Computed properties of MgHfGa2 (P4/mmm)

This crystal was built from MgZrGa2 (P4/mmm) by replacing Zr by Hf.

Structure relaxed by r2SCAN in our DFT code. Relaxed separately: PBEsol (our DFT code).

Computing times, on virtual CPUs of a shared AMD EPYC server
Method | k-points | One run
r2SCAN (our DFT code) | 8×8×9 | 27 s on 1 CPU
PBEsol (our DFT code) | 8×8×9 | 17 s on 1 CPU
TASK (VASP) | 8×8×9 | not given
MS2 (GPAW) | 8×8×9 | not given
HSE06 (our DFT code) | 7×7×7 | 46 s on 2 CPUs
One run is the wall time to compute the 4-atom cell from scratch, at fixed geometry with those k-points, plus any analysis of its bands, orbitals and charges, which differs between methods.

The plasma energy is the unscreened one, from the bands' slopes on the Fermi surface, which was sampled on a fine grid of its own, and not on the k-mesh. It is not the plasmon's energy, which is shifted by transitions between bands. Among metals that have been measured, Drude fits to optical data mostly come within 10% of such values for simple and noble metals. They are up to about 40% lower for transition metals and their compounds, and lower still for strongly correlated ones. The mean over directions is a root mean square. Spin-orbit coupling can matter with Hf: in tests on metals with 5d elements, it lowered the plasma energy by 5% typically and 17% at most. The resistivity is only the part that phonons cause in a perfect, ordered crystal, by the Boltzmann equation with harmonic phonons and no thermal expansion. In tests, half of 74 compounds measured 1.1 to 2 times r2SCAN's value, or 1.2 to 2.1 times PBEsol's, in part from their defects. A quarter measured more, carbides often several times as much, and a few about a third less than was computed. Spin-orbit coupling is left out, and can matter with Hf: in tests with Ta, W, Re, Ir and Pt, leaving it out put the resistivity 4 to 36% low. The mean over directions is the inverse of the mean conductivity, and is near a polycrystal's value.

Method | Formation energy (eV/atom) | Volume per atom (Å³) | Resistivity from phonons at 300 K (mean over directions), in μΩ cm | Drude plasma energy (mean over directions), in eV
r2SCAN | −0.363 | 17.48 | 10.4 | 5.80
PBEsol | −0.365 | 17.24 | 10.4 | 5.80

It has no band gap in r2SCAN, and the states at the Fermi level are mainly Hf d and Ga p. It has none in HSE06 either.

At 0 K, r2SCAN finds no imaginary vibration in a supercell of 108 atoms, though the machine-learned potential MACE-MPA-0 finds a vibration that is very soft or unstable.

Tetragonal, P4/mmm (No. 123), with a = 4.201 Å, c = 3.962 Å
Mg 1a (0, 0, 0)
Ga 2e (0, 1/2, 1/2)
Hf 1c (1/2, 1/2, 0)